Cs4K2SbP (P-6m2)

Cs4K2SbP was derived from Cs4K2SbBi (P-6m2) by replacing Bi by P.

Structure relaxed by HSE06 in the program VASP. Also run on that structure: SCAN (GPAW). Relaxed separately: r2SCAN (VASP) and the machine-learned potential MACE-MPA-0.

Computing times, on virtual CPUs of a shared Intel Xeon server
Method | k-points | One run
HSE06 (VASP) | 2×2×1 | not given
r2SCAN (VASP) | 5×5×2 | not given
SCAN (GPAW) | 5×5×2 | 8.7 min on 6 CPUs
MACE-MPA-0 | n/a | under 1 s on 1 CPU
One run is the wall time to compute the 8-atom cell from scratch, at fixed geometry with those k-points, plus any analysis of its bands, orbitals and charges, which differs between methods. Semilocal runs correct the energies, forces and stresses of HSE06 (VASP) for a coarse k-mesh, and a single run's time leaves them out.

Spin-orbit coupling is left out of the properties listed below, though the crystal holds Sb. The formation energy's elemental references include orthorhombic P. Optical values are for the mean permittivity over polarisations, from direct transitions, broadened by 0.1 eV or more, and lack excitons, local fields and phonons. They have a k-mesh of their own (8×8×4), which can leave them a few per cent off. For HSE06 they come from its own bands, often on a coarser mesh. The onset of absorption is not the band gap. In tests on known crystals, it was typically 23% too low in PBEsol and 8% too low in r2SCAN, but 9% too high with the hybrid HSE06. In tests on known crystals, the index and extinction at 193 nm were typically 0.1 off, and at times 0.6. A method whose gap is too narrow can find absorption in a crystal that is really transparent at that wavelength. The HSE06 k-mesh is coarse, which can put its gap about 0.1 eV off.

data_Cs4K2SbP
_symmetry_space_group_name_H-M 'P-6m2'
_symmetry_Int_Tables_number 187
_cell_length_a 6.069
_cell_length_b 6.069
_cell_length_c 11.757
_cell_angle_alpha 90
_cell_angle_beta 90
_cell_angle_gamma 120
loop_
_atom_site_label
_atom_site_fract_x
_atom_site_fract_y
_atom_site_fract_z
K1 0.3333 0.6667 0
K2 0.3333 0.6667 0.5
Sb1 0 0 0.5
Cs1 0.6667 0.3333 0.3267
Cs2 0 0 0.1594
P1 0.6667 0.3333 0

Property | HSE06 | r2SCAN | MACE-MPA-0 | SCAN
Band gap (eV) | 0.70 | 0.48 | n/a | 0.44
Formation energy (eV/atom) | −0.309 | −0.425 | −0.271 | n/a
Volume per atom (Å³) | 46.87 | 46.70 | 46.45 | n/a
Onset of strong absorption (10 per μm), in eV | 1.77 | 1.43 | n/a | n/a
Reflectance at 589 nm (%) | 33.1 | 21.3 | n/a | n/a
Refractive index at 589 nm | 2.82 | 2.00 | n/a | n/a
Extinction coefficient at 193 nm | 0.89 | 0.95 | n/a | n/a

In HSE06 the gap is indirect; the valence edge is mainly Sb p and P p. All-electron PBEsol in the program FLEUR disagrees on the band gap, giving 0.15 eV. The hybrid M06-2X in the program VASP has no result, as it failed a test of convergence.

At 0 K, PBEsol in the program VASP finds no imaginary vibration at the zone centre.